Relaxed structures: Mg4Pt5Al

In Mg4Pt5Al, one Al atom in 4 was replaced by Zn, Ga or In. All runs used one cell of 40 atoms, in which the atoms and the lattice relaxed.

Mg4Pt5Al (P4/mmm), relaxed in r2SCAN:
{"group": "P4/mmm", "cell": {"a": 2.955, "c": 17.474}, "sites": [["Al", "1b", 0, 0, 0.5], ["Mg", "2g", 0, 0, 0.1007], ["Mg", "2g", 0, 0, 0.3022], ["Pt", "1c", 0.5, 0.5, 0], ["Pt", "2h", 0.5, 0.5, 0.2019], ["Pt", "2h", 0.5, 0.5, 0.411]]}

Mg4Pt5Al (P4/mmm), relaxed in PBEsol:
{"group": "P4/mmm", "cell": {"a": 2.929, "c": 17.657}, "sites": [["Al", "1b", 0, 0, 0.5], ["Mg", "2g", 0, 0, 0.1006], ["Mg", "2g", 0, 0, 0.3021], ["Pt", "1c", 0.5, 0.5, 0], ["Pt", "2h", 0.5, 0.5, 0.2018], ["Pt", "2h", 0.5, 0.5, 0.4109]]}

Mg4Pt5Al (P4/mmm), relaxed in HSE06:
{"group": "P4/mmm", "cell": {"a": 2.95, "c": 17.535}, "sites": [["Al", "1b", 0, 0, 0.5], ["Mg", "2g", 0, 0, 0.1005], ["Mg", "2g", 0, 0, 0.3018], ["Pt", "1c", 0.5, 0.5, 0], ["Pt", "2h", 0.5, 0.5, 0.2016], ["Pt", "2h", 0.5, 0.5, 0.4112]]}

Zn substituting for Al in Mg4Pt5Al (P4/mmm), 1 in 4, relaxed in r2SCAN:
{"group": "I4/mmm", "cell": {"a": 5.881, "c": 35.218}, "sites": [["Al", "2b", 0, 0, 0.5], ["Al", "4c", 0, 0.5, 0], ["Mg", "4e", 0, 0, 0.099], ["Mg", "4e", 0, 0, 0.1997], ["Mg", "4e", 0, 0, 0.3002], ["Mg", "4e", 0, 0, 0.4013], ["Mg", "8g", 0, 0.5, 0.0991], ["Mg", "8g", 0, 0.5, 0.1997], ["Pt", "8f", 0.25, 0.25, 0.25], ["Pt", "16m", 0.2488, 0.2488, 0.4548], ["Pt", "16m", 0.2498, 0.2498, 0.3508], ["Zn", "2a", 0, 0, 0]]}

Zn substituting for Al in Mg4Pt5Al (P4/mmm), 1 in 4, relaxed in PBEsol:
{"group": "I4/mmm", "cell": {"a": 5.837, "c": 35.477}, "sites": [["Al", "2b", 0, 0, 0.5], ["Al", "4c", 0, 0.5, 0], ["Mg", "4e", 0, 0, 0.0989], ["Mg", "4e", 0, 0, 0.1997], ["Mg", "4e", 0, 0, 0.3002], ["Mg", "4e", 0, 0, 0.4014], ["Mg", "8g", 0, 0.5, 0.099], ["Mg", "8g", 0, 0.5, 0.1997], ["Pt", "8f", 0.25, 0.25, 0.25], ["Pt", "16m", 0.249, 0.249, 0.4549], ["Pt", "16m", 0.2498, 0.2498, 0.3509], ["Zn", "2a", 0, 0, 0]]}

Zn substituting for Al in Mg4Pt5Al (P4/mmm), 1 in 4, relaxed in HSE06:
{"group": "I4/mmm", "cell": {"a": 5.875, "c": 35.305}, "sites": [["Al", "2b", 0, 0, 0.5], ["Al", "4c", 0, 0.5, 0], ["Mg", "4e", 0, 0, 0.0992], ["Mg", "4e", 0, 0, 0.1998], ["Mg", "4e", 0, 0, 0.3002], ["Mg", "4e", 0, 0, 0.4009], ["Mg", "8g", 0, 0.5, 0.0994], ["Mg", "8g", 0, 0.5, 0.1998], ["Pt", "8f", 0.25, 0.25, 0.25], ["Pt", "16m", 0.2482, 0.2482, 0.4548], ["Pt", "16m", 0.2499, 0.2499, 0.3507], ["Zn", "2a", 0, 0, 0]]}

Ga substituting for Al in Mg4Pt5Al (P4/mmm), 1 in 4, relaxed in r2SCAN:
{"group": "I4/mmm", "cell": {"a": 5.912, "c": 34.973}, "sites": [["Al", "2b", 0, 0, 0.5], ["Al", "4c", 0, 0.5, 0], ["Ga", "2a", 0, 0, 0], ["Mg", "4e", 0, 0, 0.0993], ["Mg", "4e", 0, 0, 0.1997], ["Mg", "4e", 0, 0, 0.3002], ["Mg", "4e", 0, 0, 0.4012], ["Mg", "8g", 0, 0.5, 0.099], ["Mg", "8g", 0, 0.5, 0.1997], ["Pt", "8f", 0.25, 0.25, 0.25], ["Pt", "16m", 0.2493, 0.2493, 0.4552], ["Pt", "16m", 0.2497, 0.2497, 0.3508]]}

Ga substituting for Al in Mg4Pt5Al (P4/mmm), 1 in 4, relaxed in PBEsol:
{"group": "I4/mmm", "cell": {"a": 5.861, "c": 35.32}, "sites": [["Al", "2b", 0, 0, 0.5], ["Al", "4c", 0, 0.5, 0], ["Ga", "2a", 0, 0, 0], ["Mg", "4e", 0, 0, 0.0993], ["Mg", "4e", 0, 0, 0.1997], ["Mg", "4e", 0, 0, 0.3002], ["Mg", "4e", 0, 0, 0.4011], ["Mg", "8g", 0, 0.5, 0.0991], ["Mg", "8g", 0, 0.5, 0.1998], ["Pt", "8f", 0.25, 0.25, 0.25], ["Pt", "16m", 0.2494, 0.2494, 0.4552], ["Pt", "16m", 0.2498, 0.2498, 0.3508]]}

Ga substituting for Al in Mg4Pt5Al (P4/mmm), 1 in 4, relaxed in HSE06:
{"group": "I4/mmm", "cell": {"a": 5.897, "c": 35.153}, "sites": [["Al", "2b", 0, 0, 0.5], ["Al", "4c", 0, 0.5, 0], ["Ga", "2a", 0, 0, 0], ["Mg", "4e", 0, 0, 0.0995], ["Mg", "4e", 0, 0, 0.1998], ["Mg", "4e", 0, 0, 0.3001], ["Mg", "4e", 0, 0, 0.4009], ["Mg", "8g", 0, 0.5, 0.0993], ["Mg", "8g", 0, 0.5, 0.1999], ["Pt", "8f", 0.25, 0.25, 0.25], ["Pt", "16m", 0.2491, 0.2491, 0.4553], ["Pt", "16m", 0.2498, 0.2498, 0.3507]]}

In substituting for Al in Mg4Pt5Al (P4/mmm), 1 in 4, relaxed in r2SCAN:
{"group": "I4/mmm", "cell": {"a": 5.932, "c": 35.118}, "sites": [["Al", "2b", 0, 0, 0.5], ["Al", "4c", 0, 0.5, 0], ["In", "2a", 0, 0, 0], ["Mg", "4e", 0, 0, 0.0994], ["Mg", "4e", 0, 0, 0.2004], ["Mg", "4e", 0, 0, 0.3001], ["Mg", "4e", 0, 0, 0.3988], ["Mg", "8g", 0, 0.5, 0.1002], ["Mg", "8g", 0, 0.5, 0.2001], ["Pt", "8f", 0.25, 0.25, 0.25], ["Pt", "16m", 0.243, 0.243, 0.4533], ["Pt", "16m", 0.2487, 0.2487, 0.1499]]}

In substituting for Al in Mg4Pt5Al (P4/mmm), 1 in 4, relaxed in PBEsol:
{"group": "I4/mmm", "cell": {"a": 5.885, "c": 35.389}, "sites": [["Al", "2b", 0, 0, 0.5], ["Al", "4c", 0, 0.5, 0], ["In", "2a", 0, 0, 0], ["Mg", "4e", 0, 0, 0.0994], ["Mg", "4e", 0, 0, 0.2004], ["Mg", "4e", 0, 0, 0.3001], ["Mg", "4e", 0, 0, 0.3989], ["Mg", "8g", 0, 0.5, 0.1003], ["Mg", "8g", 0, 0.5, 0.2001], ["Pt", "8f", 0.25, 0.25, 0.25], ["Pt", "16m", 0.2433, 0.2433, 0.4532], ["Pt", "16m", 0.2488, 0.2488, 0.1499]]}

In substituting for Al in Mg4Pt5Al (P4/mmm), 1 in 4, relaxed in HSE06:
{"group": "I4/mmm", "cell": {"a": 5.915, "c": 35.315}, "sites": [["Al", "2b", 0, 0, 0.5], ["Al", "4c", 0, 0.5, 0], ["In", "2a", 0, 0, 0], ["Mg", "4e", 0, 0, 0.0997], ["Mg", "4e", 0, 0, 0.2004], ["Mg", "4e", 0, 0, 0.3], ["Mg", "4e", 0, 0, 0.3987], ["Mg", "8g", 0, 0.5, 0.1005], ["Mg", "8g", 0, 0.5, 0.2002], ["Pt", "8f", 0.25, 0.25, 0.25], ["Pt", "16m", 0.2431, 0.2431, 0.4533], ["Pt", "16m", 0.2489, 0.2489, 0.15]]}
